Relaxed structures: Ba2CoGa

A uniaxial stress strained Ba2CoGa along [11-20]. Positive strain is tensile. The atoms and the rest of the lattice relaxed, so that the only stress is the imposed one.

Ba2CoGa (R3m), relaxed in LDA (GPAW):
{"group": "R3m", "cell": {"a": 4.189, "c": 25.04}, "sites": [["Ba", "3a", 0, 0, 0.1686], ["Ba", "3a", 0, 0, 0.9974], ["Co", "3a", 0, 0, 0.4158], ["Ga", "3a", 0, 0, 0.7497]]}

Ba2CoGa (R3m), relaxed in MS-B86bl (VASP):
{"group": "R3m", "cell": {"a": 4.32, "c": 26.814}, "sites": [["Ba", "3a", 0, 0, 0.8361], ["Ba", "3a", 0, 0, 0.9978], ["Co", "3a", 0, 0, 0.5839], ["Ga", "3a", 0, 0, 0.2506]]}

Ba2CoGa (R3m), relaxed in rev-vdW-DF2 (CP2K):
{"group": "R3m", "cell": {"a": 4.291, "c": 25.859}, "sites": [["Ba", "3a", 0, 0, 0.1689], ["Ba", "3a", 0, 0, 0.997], ["Co", "3a", 0, 0, 0.4159], ["Ga", "3a", 0, 0, 0.7498]]}

Ba2CoGa (R3m), -0.5% uniaxial strain along [11-20], relaxed in r2SCAN (our DFT code):
{"group": "Cm", "cell": {"a": 7.46, "b": 4.269, "c": 9.259, "beta": 105.21}, "sites": [["Ba", "2a", 0.002, 0, 0.0022], ["Ba", "2a", 0.1621, 0, 0.4955], ["Co", "2a", 0.4173, 0, 0.2482], ["Ga", "2a", 0.2502, 0.5, 0.2489]]}

Ba2CoGa (R3m), -0.5% uniaxial strain along [11-20], relaxed in PBEsol (our DFT code):
{"group": "Cm", "cell": {"a": 7.382, "b": 4.222, "c": 8.837, "beta": 105.76}, "sites": [["Ba", "2a", 0.0004, 0, 0.9973], ["Ba", "2a", 0.1634, 0, 0.5006], ["Co", "2a", 0.4176, 0, 0.2478], ["Ga", "2a", 0.2503, 0.5, 0.249]]}

Ba2CoGa (R3m), -0.5% uniaxial strain along [11-20], relaxed in r2SCAN+rVV10 (our DFT code):
{"group": "Cm", "cell": {"a": 7.395, "b": 4.231, "c": 9.139, "beta": 105.25}, "sites": [["Ba", "2a", 0.0008, 0, 0.9979], ["Ba", "2a", 0.1633, 0, 0.4999], ["Co", "2a", 0.4173, 0, 0.2479], ["Ga", "2a", 0.2502, 0.5, 0.249]]}

Ba2CoGa (R3m), +0.5% uniaxial strain along [11-20], relaxed in r2SCAN (our DFT code):
{"group": "Cm", "cell": {"a": 7.402, "b": 4.312, "c": 9.277, "beta": 105.72}, "sites": [["Ba", "2a", 0.3324, 0.5, 0.5047], ["Ba", "2a", 0.5, 0.5, 0.9975], ["Co", "2a", 0.0852, 0.5, 0.7518], ["Ga", "2a", 0.2509, 0, 0.7511]]}

Ba2CoGa (R3m), +0.5% uniaxial strain along [11-20], relaxed in PBEsol (our DFT code):
{"group": "Cm", "cell": {"a": 7.318, "b": 4.264, "c": 8.849, "beta": 106.1}, "sites": [["Ba", "2a", 0.0003, 0, 0.0026], ["Ba", "2a", 0.3317, 0.5, 0.4995], ["Co", "2a", 0.0855, 0.5, 0.7522], ["Ga", "2a", 0.2509, 0, 0.751]]}

Ba2CoGa (R3m), +0.5% uniaxial strain along [11-20], relaxed in r2SCAN+rVV10 (our DFT code):
{"group": "Cm", "cell": {"a": 7.338, "b": 4.274, "c": 9.156, "beta": 105.74}, "sites": [["Ba", "2a", 0.0011, 0, 0.0018], ["Ba", "2a", 0.3311, 0.5, 0.5003], ["Co", "2a", 0.0853, 0.5, 0.7521], ["Ga", "2a", 0.2508, 0, 0.751]]}

Ba2CoGa (R3m), +1% uniaxial strain along [11-20], relaxed in r2SCAN (our DFT code):
{"group": "Cm", "cell": {"a": 7.373, "b": 4.333, "c": 9.286, "beta": 106.01}, "sites": [["Ba", "2a", 0.1705, 0, 0.4952], ["Ba", "2a", 0.4989, 0.5, 0.0026], ["Co", "2a", 0.4136, 0, 0.2482], ["Ga", "2a", 0.2486, 0.5, 0.2489]]}

Ba2CoGa (R3m), +1% uniaxial strain along [11-20], relaxed in PBEsol (our DFT code):
{"group": "Cm", "cell": {"a": 7.282, "b": 4.285, "c": 8.865, "beta": 106.52}, "sites": [["Ba", "2a", 0.1726, 0, 0.5006], ["Ba", "2a", 0.4976, 0.5, 0.9973], ["Co", "2a", 0.4129, 0, 0.2478], ["Ga", "2a", 0.2485, 0.5, 0.249]]}

Ba2CoGa (R3m), +1% uniaxial strain along [11-20], relaxed in LDA (GPAW):
{"group": "Cm", "cell": {"a": 7.186, "b": 4.23, "c": 8.71, "beta": 106.69}, "sites": [["Ba", "2a", 0.0048, 0, 0.0079], ["Ba", "2a", 0.3248, 0.5, 0.4941], ["Co", "2a", 0.0874, 0.5, 0.7524], ["Ga", "2a", 0.2514, 0, 0.7508]]}

Ba2CoGa (R3m), +1% uniaxial strain along [11-20], relaxed in r2SCAN+rVV10 (our DFT code):
{"group": "Cm", "cell": {"a": 7.306, "b": 4.295, "c": 9.173, "beta": 106.18}, "sites": [["Ba", "2a", 0.0033, 0, 0.0018], ["Ba", "2a", 0.327, 0.5, 0.5004], ["Co", "2a", 0.0867, 0.5, 0.752], ["Ga", "2a", 0.2514, 0, 0.751]]}

Ba2CoGa (R3m), +1% uniaxial strain along [11-20], relaxed in MS-B86bl (VASP):
{"group": "Cm", "cell": {"a": 7.412, "b": 4.364, "c": 9.282, "beta": 105.77}, "sites": [["Ba", "2a", 0.0022, 0, 0.0066], ["Ba", "2a", 0.1682, 0, 0.4918], ["Co", "2a", 0.4133, 0, 0.2485], ["Ga", "2a", 0.248, 0.5, 0.2479]]}

Ba2CoGa (R3m), +1% uniaxial strain along [11-20], relaxed in HSE06 (our DFT code):
{"group": "Cm", "cell": {"a": 7.385, "b": 4.355, "c": 9.234, "beta": 106.02}, "sites": [["Ba", "2a", 0.3285, 0.5, 0.5063], ["Ba", "2a", 0.4981, 0.5, 0.9946], ["Co", "2a", 0.0897, 0.5, 0.7531], ["Ga", "2a", 0.2521, 0, 0.7512]]}

Ba2CoGa (R3m), +1% uniaxial strain along [11-20], relaxed in rev-vdW-DF2 (CP2K):
{"group": "Cm", "cell": {"a": 7.371, "b": 4.334, "c": 8.982, "beta": 106.14}, "sites": [["Ba", "2a", 0.0029, 0, 0.0086], ["Ba", "2a", 0.3273, 0.5, 0.4937], ["Co", "2a", 0.0872, 0.5, 0.7523], ["Ga", "2a", 0.251, 0, 0.7505]]}

Ba2CoGa (R3m), +1% uniaxial strain along [11-20], other dimensions held, relaxed in r2SCAN (our DFT code):
{"group": "Cm", "cell": {"a": 7.431, "b": 4.333, "c": 9.269, "beta": 105.5}, "sites": [["Ba", "2a", 0.0019, 0, 0.0038], ["Ba", "2a", 0.1659, 0, 0.4939], ["Co", "2a", 0.4148, 0, 0.2483], ["Ga", "2a", 0.249, 0.5, 0.2489]]}

Ba2CoGa (R3m), +1% uniaxial strain along [11-20], other dimensions held, relaxed in PBEsol (our DFT code):
{"group": "Cm", "cell": {"a": 7.349, "b": 4.285, "c": 8.849, "beta": 106.07}, "sites": [["Ba", "2a", 0.0002, 0, 0.9987], ["Ba", "2a", 0.168, 0, 0.4991], ["Co", "2a", 0.4144, 0, 0.2479], ["Ga", "2a", 0.249, 0.5, 0.249]]}

Ba2CoGa (R3m), +1% uniaxial strain along [11-20], other dimensions held, relaxed in r2SCAN+rVV10 (our DFT code):
{"group": "Cm", "cell": {"a": 7.366, "b": 4.295, "c": 9.151, "beta": 105.56}, "sites": [["Ba", "2a", 0.0003, 0, 0.9995], ["Ba", "2a", 0.1676, 0, 0.4984], ["Co", "2a", 0.4146, 0, 0.248], ["Ga", "2a", 0.2491, 0.5, 0.249]]}
